CrWPAs (P3m1)

This crystal was built from MnVPAs (P3m1; itself made from CrAs by substitution) by replacing V by W, then replacing Mn by Cr.

How was it computed?
The geometry is from PBEsol (VASP, 500 eV cutoff) under symmetry constraints. Single-point runs followed with r2SCAN (VASP). Values from the machine-learned potential PET-OMat-S follow a separate relaxation.

Computing times, on virtual CPUs of a shared server
Method | k-points | One run
PBEsol (VASP) | 14×14×6 | 97 s on 1 CPU
r2SCAN (VASP) | 14×14×6 | 7.8 min on 1 CPU
PET-OMat-S | n/a | under 1 s on 1 CPU
One run is the wall time to compute the 4-atom cell from scratch, at fixed geometry with those k-points, plus any analysis of its bands, orbitals and charges, which differs between methods.

The density of states is a broadened average over interpolated bands, and can be 20% or more from the value at the Fermi level itself. The properties listed below are for a state with no moment on Cr. The formation energy's elemental references include orthorhombic P. The Fermi velocity is from interpolated bands, which at times puts it 10 to 20% too low.

Where are the atoms?
The crystal is trigonal (P3m1). Its primitive cell in fractional coordinates:
a, b, c = 3.179, 3.179, 6.375 Å; α, β, γ = 90°, 90°, 120°
P 0.3333 0.6667 0.2659
W 0 0 0.0153
Cr 0 0 0.4847
As 0.6667 0.3333 0.7341

What does the calculation predict?
Formation energy (eV/atom): PBEsol gives −0.274, PET-OMat-S gives −0.191
Volume per atom (Å³): PBEsol gives 13.95, PET-OMat-S gives 14.62
Bulk modulus (GPa): PET-OMat-S gives 143
Density of states at E_F (states/eV per atom): PBEsol gives 0.63, r2SCAN gives 0.57
Mean Fermi velocity (10⁵ m/s): PBEsol gives 3.8, r2SCAN gives 4.1

It has no band gap in PBEsol, and the states at the Fermi level are mainly Cr d and W d.

What is known of its stability?
At 0 K, PET-OMat-S finds no imaginary vibration in a supercell of 16 atoms.